Relaxed structures: PdNi6Cu2Sn3

In PdNi6Cu2Sn3 at 6 GPa, every Ni atom was replaced by Co or Au. Each began in the structure of PdNi6Cu2Sn3, and the atoms and the lattice relaxed at 6 GPa within its symmetry.

PdAu6Cu2Sn3 (P-3m1), at 6 GPa, relaxed in PBEsol:
{"group": "P-3m1", "cell": {"a": 4.528, "c": 11.235}, "sites": [["Au", "2c", 0, 0, 0.2565], ["Au", "2d", "1/3", "2/3", 0.3684], ["Au", "2d", "1/3", "2/3", 0.8347], ["Cu", "2d", "1/3", "2/3", 0.6026], ["Pd", "1a", 0, 0, 0], ["Sn", "1b", 0, 0, 0.5], ["Sn", "2d", "1/3", "2/3", 0.0992]]}
